Relaxed structures: AgCu5AlSn

In AgCu5AlSn, every Cu atom was replaced by Li, Mn, Zn or Au. Each began in the structure of AgCu5AlSn, and the atoms and the lattice relaxed within its symmetry.

AgAu5AlSn (R3m), held on the lattice of AgCu5AlSn, relaxed in PBEsol (GPAW):
{"group": "R3m", "cell": {"a": 4.226, "c": 21.57}, "sites": [["Ag", "3a", 0, 0, 0.8784], ["Al", "3a", 0, 0, 0.0009], ["Au", "3a", 0, 0, 0.1232], ["Au", "3a", 0, 0, 0.2482], ["Au", "3a", 0, 0, 0.3698], ["Au", "3a", 0, 0, 0.6283], ["Au", "3a", 0, 0, 0.7506], ["Sn", "3a", 0, 0, 0.5005]]}
